Relaxed structures: Ag3BiS4

In Ag3BiS4, every Ag atom was replaced by Li, Na, Cu or Au. Each began in the structure of Ag3BiS4, and the atoms and the lattice relaxed within its symmetry.

Ag3BiS4 (I-42m), relaxed in r2SCAN+SOC:
{"group": "I-42m", "cell": {"a": 5.84, "c": 11.69}, "sites": [["Ag", "2a", 0, 0, 0], ["Ag", "4d", 0, 0.5, 0.25], ["Bi", "2b", 0, 0, 0.5], ["S", "8i", 0.2474, 0.2474, 0.1271]]}

Li3BiS4 (I-42m), relaxed in r2SCAN+SOC:
{"group": "I-42m", "cell": {"a": 5.693, "c": 11.071}, "sites": [["Bi", "2b", 0, 0, 0.5], ["Li", "2a", 0, 0, 0], ["Li", "4d", 0, 0.5, 0.25], ["S", "8i", 0.2486, 0.2486, 0.6298]]}

Li3BiS4 (I-42m), relaxed in HSE06:
{"group": "I-42m", "cell": {"a": 5.684, "c": 11.106}, "sites": [["Bi", "2b", 0, 0, 0.5], ["Li", "2a", 0, 0, 0], ["Li", "4d", 0, 0.5, 0.25], ["S", "8i", 0.2472, 0.2472, 0.6286]]}

Na3BiS4 (I-42m), relaxed in PBEsol:
{"group": "I-42m", "cell": {"a": 6.354, "c": 11.68}, "sites": [["Bi", "2b", 0, 0, 0.5], ["Na", "2a", 0, 0, 0], ["Na", "4d", 0, 0.5, 0.25], ["S", "8i", 0.2242, 0.2242, 0.6196]]}

Na3BiS4 (I-42m), relaxed in r2SCAN+SOC:
{"group": "I-42m", "cell": {"a": 6.358, "c": 11.742}, "sites": [["Bi", "2b", 0, 0, 0.5], ["Na", "2a", 0, 0, 0], ["Na", "4d", 0, 0.5, 0.25], ["S", "8i", 0.2237, 0.2237, 0.6193]]}

Na3BiS4 (I-42m), relaxed in HSE06:
{"group": "I-42m", "cell": {"a": 6.338, "c": 11.921}, "sites": [["Bi", "2b", 0, 0, 0.5], ["Na", "2a", 0, 0, 0], ["Na", "4d", 0, 0.5, 0.25], ["S", "8i", 0.2224, 0.2224, 0.6177]]}

Cu3BiS4 (I-42m), relaxed in r2SCAN+SOC:
{"group": "I-42m", "cell": {"a": 5.47, "c": 10.799}, "sites": [["Bi", "2b", 0, 0, 0.5], ["Cu", "2a", 0, 0, 0], ["Cu", "4d", 0, 0.5, 0.25], ["S", "8i", 0.2205, 0.2205, 0.1388]]}

Au3BiS4 (I-42m), unstable to distortion according to a learned potential, relaxed in PBEsol (doubtful: two programs disagree under PBEsol):
{"group": "I-42m", "cell": {"a": 5.768, "c": 11.374}, "sites": [["Au", "2a", 0, 0, 0], ["Au", "4d", 0, 0.5, 0.25], ["Bi", "2b", 0, 0, 0.5], ["S", "8i", 0.231, 0.231, 0.1344]]}

Au3BiS4 (I-42m), unstable to distortion according to a learned potential, relaxed in r2SCAN+SOC:
{"group": "I-42m", "cell": {"a": 5.822, "c": 11.425}, "sites": [["Au", "2a", 0, 0, 0], ["Au", "4d", 0, 0.5, 0.25], ["Bi", "2b", 0, 0, 0.5], ["S", "8i", 0.2306, 0.2306, 0.1347]]}

Au3BiS4 (I-42m), unstable to distortion according to a learned potential, relaxed in HISS:
{"group": "I-42m", "cell": {"a": 5.765, "c": 11.541}, "sites": [["Au", "2a", 0, 0, 0], ["Au", "4d", 0, 0.5, 0.25], ["Bi", "2b", 0, 0, 0.5], ["S", "8i", 0.2455, 0.2455, 0.1274]]}

Au3BiS4 (I-42m), unstable to distortion according to a learned potential, relaxed in HSE06:
{"group": "I-42m", "cell": {"a": 5.81, "c": 11.506}, "sites": [["Au", "2a", 0, 0, 0], ["Au", "4d", 0, 0.5, 0.25], ["Bi", "2b", 0, 0, 0.5], ["S", "8i", 0.2382, 0.2382, 0.1307]]}

Na3BiS4 (I-42m), held on the lattice of Ag3BiS4, relaxed in r2SCAN:
{"group": "I-42m", "cell": {"a": 5.843, "c": 11.69}, "sites": [["Bi", "2b", 0, 0, 0.5], ["Na", "2a", 0, 0, 0], ["Na", "4d", 0, 0.5, 0.25], ["S", "8i", 0.2354, 0.2354, 0.6211]]}

Na3BiS4 (I-42m), held on the lattice of Ag3BiS4, relaxed in PBEsol:
{"group": "I-42m", "cell": {"a": 5.781, "c": 11.481}, "sites": [["Bi", "2b", 0, 0, 0.5], ["Na", "2a", 0, 0, 0], ["Na", "4d", 0, 0.5, 0.25], ["S", "8i", 0.2376, 0.2376, 0.6222]]}

Na3BiS4 (I-42m), held on the lattice of Ag3BiS4, relaxed in r2SCAN+SOC:
{"group": "I-42m", "cell": {"a": 5.84, "c": 11.688}, "sites": [["Bi", "2b", 0, 0, 0.5], ["Na", "2a", 0, 0, 0], ["Na", "4d", 0, 0.5, 0.25], ["S", "8i", 0.2353, 0.2353, 0.6211]]}

Na3BiS4 (I-42m), held on the lattice of Ag3BiS4, relaxed in HSE06:
{"group": "I-42m", "cell": {"a": 5.882, "c": 11.717}, "sites": [["Bi", "2b", 0, 0, 0.5], ["Na", "2a", 0, 0, 0], ["Na", "4d", 0, 0.5, 0.25], ["S", "8i", 0.2332, 0.2332, 0.62]]}
